Relaxed structures: Ca2Rh3As

In Ca2Rh3As, every Rh atom was replaced by Ni, Pd or Ir. Each began in the structure of Ca2Rh3As, and the atoms and the lattice relaxed within its symmetry.

Ca2Rh3As (R-3m), relaxed in r2SCAN+rVV10 (our DFT code):
{"group": "R-3m", "cell": {"a": 5.501, "c": 11.886}, "sites": [["As", "3a", 0, 0, 0], ["Ca", "6c", 0, 0, 0.3728], ["Rh", "9d", 0, 0.5, 0.5]]}

Ca2Rh3As (R-3m), relaxed in TM (VASP):
{"group": "R-3m", "cell": {"a": 5.502, "c": 11.943}, "sites": [["As", "3a", 0, 0, 0], ["Ca", "6c", 0, 0, 0.3735], ["Rh", "9d", 0, 0.5, 0.5]]}

Ca2Ni3As (R-3m), relaxed in r2SCAN+rVV10 (our DFT code):
{"group": "R-3m", "cell": {"a": 5.16, "c": 12.182}, "sites": [["As", "3a", 0, 0, 0], ["Ca", "6c", 0, 0, 0.3766], ["Ni", "9d", 0, 0.5, 0.5]]}

Ca2Ni3As (R-3m), relaxed in TM (VASP):
{"group": "R-3m", "cell": {"a": 5.161, "c": 12.146}, "sites": [["As", "3a", 0, 0, 0], ["Ca", "6c", 0, 0, 0.3765], ["Ni", "9d", 0, 0.5, 0.5]]}

Ca2Ni3As (R-3m), relaxed in HSE06 (our DFT code):
{"group": "R-3m", "cell": {"a": 5.262, "c": 11.981}, "sites": [["As", "3a", 0, 0, 0], ["Ca", "6c", 0, 0, 0.3747], ["Ni", "9d", 0, 0.5, 0.5]]}

Ca2Pd3As (R-3m), relaxed in r2SCAN+rVV10 (our DFT code):
{"group": "R-3m", "cell": {"a": 5.53, "c": 12.578}, "sites": [["As", "3a", 0, 0, 0], ["Ca", "6c", 0, 0, 0.3735], ["Pd", "9d", 0, 0.5, 0.5]]}

Ca2Pd3As (R-3m), relaxed in TM (VASP):
{"group": "R-3m", "cell": {"a": 5.528, "c": 12.576}, "sites": [["As", "3a", 0, 0, 0], ["Ca", "6c", 0, 0, 0.3739], ["Pd", "9d", 0, 0.5, 0.5]]}

Ca2Pd3As (R-3m), relaxed in HSE06 (our DFT code):
{"group": "R-3m", "cell": {"a": 5.64, "c": 12.401}, "sites": [["As", "3a", 0, 0, 0], ["Ca", "6c", 0, 0, 0.3718], ["Pd", "9d", 0, 0.5, 0.5]]}

Ca2Ir3As (R-3m), relaxed in PBEsol (our DFT code):
{"group": "R-3m", "cell": {"a": 5.475, "c": 12.042}, "sites": [["As", "3a", 0, 0, 0], ["Ca", "6c", 0, 0, 0.3759], ["Ir", "9d", 0, 0.5, 0.5]]}

Ca2Ir3As (R-3m), relaxed in r2SCAN+rVV10 (our DFT code):
{"group": "R-3m", "cell": {"a": 5.491, "c": 12.051}, "sites": [["As", "3a", 0, 0, 0], ["Ca", "6c", 0, 0, 0.3757], ["Ir", "9d", 0, 0.5, 0.5]]}

Ca2Ir3As (R-3m), relaxed in TM (VASP):
{"group": "R-3m", "cell": {"a": 5.483, "c": 12.081}, "sites": [["As", "3a", 0, 0, 0], ["Ca", "6c", 0, 0, 0.3761], ["Ir", "9d", 0, 0.5, 0.5]]}

Ca2Ir3As (R-3m), relaxed in HSE06 (our DFT code):
{"group": "R-3m", "cell": {"a": 5.519, "c": 11.98}, "sites": [["As", "3a", 0, 0, 0], ["Ca", "6c", 0, 0, 0.3752], ["Ir", "9d", 0, 0.5, 0.5]]}

Ca2Ni3As (R-3m), held on the lattice of Ca2Rh3As, relaxed in r2SCAN (our DFT code):
{"group": "R-3m", "cell": {"a": 5.523, "c": 11.922}, "sites": [["As", "3a", 0, 0, 0], ["Ca", "6c", 0, 0, 0.3717], ["Ni", "9d", 0, 0.5, 0.5]]}

Ca2Ni3As (R-3m), held on the lattice of Ca2Rh3As, relaxed in PBEsol (our DFT code):
{"group": "R-3m", "cell": {"a": 5.484, "c": 11.844}, "sites": [["As", "3a", 0, 0, 0], ["Ca", "6c", 0, 0, 0.372], ["Ni", "9d", 0, 0.5, 0.5]]}

Ca2Ni3As (R-3m), held on the lattice of Ca2Rh3As, relaxed in r2SCAN+rVV10 (our DFT code):
{"group": "R-3m", "cell": {"a": 5.501, "c": 11.886}, "sites": [["As", "3a", 0, 0, 0], ["Ca", "6c", 0, 0, 0.372], ["Ni", "9d", 0, 0.5, 0.5]]}

Ca2Ni3As (R-3m), held on the lattice of Ca2Rh3As, relaxed in TM (VASP):
{"group": "R-3m", "cell": {"a": 5.5, "c": 11.942}, "sites": [["As", "3a", 0, 0, 0], ["Ca", "6c", 0, 0, 0.3723], ["Ni", "9d", 0, 0.5, 0.5]]}

Ca2Ni3As (R-3m), held on the lattice of Ca2Rh3As, relaxed in HSE06 (our DFT code):
{"group": "R-3m", "cell": {"a": 5.541, "c": 11.79}, "sites": [["As", "3a", 0, 0, 0], ["Ca", "6c", 0, 0, 0.37], ["Ni", "9d", 0, 0.5, 0.5]]}
